Relaxed structures: Cs2NiF5

A uniaxial stress strained Cs2NiF5 along [001]. Positive strain is tensile. The atoms and the rest of the lattice relaxed, so that the only stress is the imposed one.

Cs2NiF5 (P4/mmm), -1.2% uniaxial strain along [001], spin-polarized, relaxed in HSE06:
{"group": "P4/mmm", "cell": {"a": 6.476, "c": 4.077}, "sites": [["Cs", "2e", 0, 0.5, 0.5], ["F", "1b", 0, 0, 0.5], ["F", "4j", 0.1975, 0.1975, 0], ["Ni", "1a", 0, 0, 0]]}

Cs2NiF5 (P4/mmm), -1.2% uniaxial strain along [001], spin-polarized, relaxed in PBEsol:
{"group": "P4/mmm", "cell": {"a": 6.359, "c": 4.019}, "sites": [["Cs", "2e", 0, 0.5, 0.5], ["F", "1b", 0, 0, 0.5], ["F", "4j", 0.202, 0.202, 0], ["Ni", "1a", 0, 0, 0]]}

Cs2NiF5 (P4/mmm), -1.2% uniaxial strain along [001], spin-polarized, relaxed in r2SCAN:
{"group": "P4/mmm", "cell": {"a": 6.41, "c": 4.047}, "sites": [["Cs", "2e", 0, 0.5, 0.5], ["F", "1b", 0, 0, 0.5], ["F", "4j", 0.2003, 0.2003, 0], ["Ni", "1a", 0, 0, 0]]}

Cs2NiF5 (P4/mmm), -1.2% uniaxial strain along [001], spin-polarized, relaxed in r2SCAN+rVV10:
{"group": "P4/mmm", "cell": {"a": 6.326, "c": 4.03}, "sites": [["Cs", "2e", 0, 0.5, 0.5], ["F", "1b", 0, 0, 0.5], ["F", "4j", 0.2027, 0.2027, 0], ["Ni", "1a", 0, 0, 0]]}

Cs2NiF5 (P4/mmm), -2.4% uniaxial strain along [001], spin-polarized, relaxed in HSE06:
{"group": "P4/mmm", "cell": {"a": 6.503, "c": 4.027}, "sites": [["Cs", "2e", 0, 0.5, 0.5], ["F", "1b", 0, 0, 0.5], ["F", "4j", 0.1969, 0.1969, 0], ["Ni", "1a", 0, 0, 0]]}

Cs2NiF5 (P4/mmm), -2.4% uniaxial strain along [001], spin-polarized, relaxed in PBEsol:
{"group": "P4/mmm", "cell": {"a": 6.386, "c": 3.97}, "sites": [["Cs", "2e", 0, 0.5, 0.5], ["F", "1b", 0, 0, 0.5], ["F", "4j", 0.2014, 0.2014, 0], ["Ni", "1a", 0, 0, 0]]}

Cs2NiF5 (P4/mmm), -2.4% uniaxial strain along [001], spin-polarized, relaxed in r2SCAN:
{"group": "P4/mmm", "cell": {"a": 6.439, "c": 3.998}, "sites": [["Cs", "2e", 0, 0.5, 0.5], ["F", "1b", 0, 0, 0.5], ["F", "4j", 0.1997, 0.1997, 0], ["Ni", "1a", 0, 0, 0]]}

Cs2NiF5 (P4/mmm), -2.4% uniaxial strain along [001], spin-polarized, relaxed in r2SCAN+rVV10:
{"group": "P4/mmm", "cell": {"a": 6.356, "c": 3.981}, "sites": [["Cs", "2e", 0, 0.5, 0.5], ["F", "1b", 0, 0, 0.5], ["F", "4j", 0.202, 0.202, 0], ["Ni", "1a", 0, 0, 0]]}

Cs2NiF5 (P4/mmm), -3.6% uniaxial strain along [001], spin-polarized, relaxed in HSE06:
{"group": "P4/mmm", "cell": {"a": 6.531, "c": 3.978}, "sites": [["Cs", "2e", 0, 0.5, 0.5], ["F", "1b", 0, 0, 0.5], ["F", "4j", 0.1964, 0.1964, 0], ["Ni", "1a", 0, 0, 0]]}

Cs2NiF5 (P4/mmm), -3.6% uniaxial strain along [001], spin-polarized, relaxed in PBEsol:
{"group": "P4/mmm", "cell": {"a": 6.414, "c": 3.922}, "sites": [["Cs", "2e", 0, 0.5, 0.5], ["F", "1b", 0, 0, 0.5], ["F", "4j", 0.2008, 0.2008, 0], ["Ni", "1a", 0, 0, 0]]}

Cs2NiF5 (P4/mmm), -3.6% uniaxial strain along [001], spin-polarized, relaxed in r2SCAN:
{"group": "P4/mmm", "cell": {"a": 6.468, "c": 3.949}, "sites": [["Cs", "2e", 0, 0.5, 0.5], ["F", "1b", 0, 0, 0.5], ["F", "4j", 0.199, 0.199, 0], ["Ni", "1a", 0, 0, 0]]}

Cs2NiF5 (P4/mmm), -3.6% uniaxial strain along [001], spin-polarized, relaxed in r2SCAN+rVV10:
{"group": "P4/mmm", "cell": {"a": 6.388, "c": 3.932}, "sites": [["Cs", "2e", 0, 0.5, 0.5], ["F", "1b", 0, 0, 0.5], ["F", "4j", 0.2013, 0.2013, 0], ["Ni", "1a", 0, 0, 0]]}

Cs2NiF5 (P4/mmm), -3.6% uniaxial strain along [001], other dimensions held, spin-polarized, relaxed in HSE06:
{"group": "P4/mmm", "cell": {"a": 6.45, "c": 3.978}, "sites": [["Cs", "2e", 0, 0.5, 0.5], ["F", "1b", 0, 0, 0.5], ["F", "4j", 0.1986, 0.1986, 0], ["Ni", "1a", 0, 0, 0]]}

Cs2NiF5 (P4/mmm), -3.6% uniaxial strain along [001], other dimensions held, spin-polarized, relaxed in PBEsol:
{"group": "P4/mmm", "cell": {"a": 6.331, "c": 3.922}, "sites": [["Cs", "2e", 0, 0.5, 0.5], ["F", "1b", 0, 0, 0.5], ["F", "4j", 0.2032, 0.2032, 0], ["Ni", "1a", 0, 0, 0]]}

Cs2NiF5 (P4/mmm), -3.6% uniaxial strain along [001], other dimensions held, spin-polarized, relaxed in r2SCAN:
{"group": "P4/mmm", "cell": {"a": 6.381, "c": 3.949}, "sites": [["Cs", "2e", 0, 0.5, 0.5], ["F", "1b", 0, 0, 0.5], ["F", "4j", 0.2015, 0.2015, 0], ["Ni", "1a", 0, 0, 0]]}

Cs2NiF5 (P4/mmm), -3.6% uniaxial strain along [001], other dimensions held, spin-polarized, relaxed in r2SCAN+rVV10:
{"group": "P4/mmm", "cell": {"a": 6.296, "c": 3.932}, "sites": [["Cs", "2e", 0, 0.5, 0.5], ["F", "1b", 0, 0, 0.5], ["F", "4j", 0.2039, 0.2039, 0], ["Ni", "1a", 0, 0, 0]]}
